NbWHf2O8 (Immm)

NbWHf2O8 was modelled from WTiO4 (Cmmm; itself made from TiO2 by substitution) by replacing 50% of the W by Nb in an ordered pattern, then replacing Ti by Hf.

How was it computed?
Quantum ESPRESSO relaxed the cell in PBEsol, with GBRV 1.5 ultrasoft PBEsol pseudopotentials, cutoffs of 50 Ry for the orbitals and 400 Ry for the density, and Gaussian smearing of 0.1 eV. A copy was also relaxed with the machine-learned potential MACE-MPA-0.

Computing times, on virtual CPUs of a shared server
Method | k-points | One run
PBEsol (Quantum ESPRESSO) | 8×8×8 | 2.3 min on 16 CPUs
r2SCAN (VASP) | 8×8×8 | not given
MACE-MPA-0 | n/a | under 1 s on 1 CPU
One run is the wall time to compute the 12-atom cell from scratch, at fixed geometry with those k-points, plus any analysis of its bands, orbitals and charges, which differs between methods.

The density of states is a broadened average over interpolated bands, and can be 20% or more from the value at the Fermi level itself.

What does the calculation predict?
Formation energy (eV/atom): PBEsol gives −2.804
Volume per atom (Å³): PBEsol gives 11.96, MACE-MPA-0 gives 12.79
Bulk modulus (GPa): MACE-MPA-0 gives 182
Density of states within 0.4 eV of E_F (states/eV per atom): PBEsol gives 0.52

It has no band gap in PBEsol, and the states at the Fermi level are mainly W d and Nb d.

What is known of its stability?
At 0 K, MACE-MPA-0 finds no imaginary vibration at the zone centre.

Where are the atoms?
The crystal is orthorhombic (Immm). Its primitive cell in extended XYZ format, in Å:
12
Lattice="3.3876 3.4622 3.0602 -3.3876 3.4622 3.0602 3.3876 -3.4622 3.0602" pbc="T T T"
O 2.003 0 4.59
O -1.371 3.462 4.59
O 0 5.543 6.087
O 3.388 2.081 6.154
O 0 1.381 6.087
O 0 1.381 3.094
O 4.773 0 4.59
O 1.371 3.462 4.59
Hf 0 3.462 6.12
Hf 0 3.462 3.06
Nb 0 0 1.53
W 0 0 4.59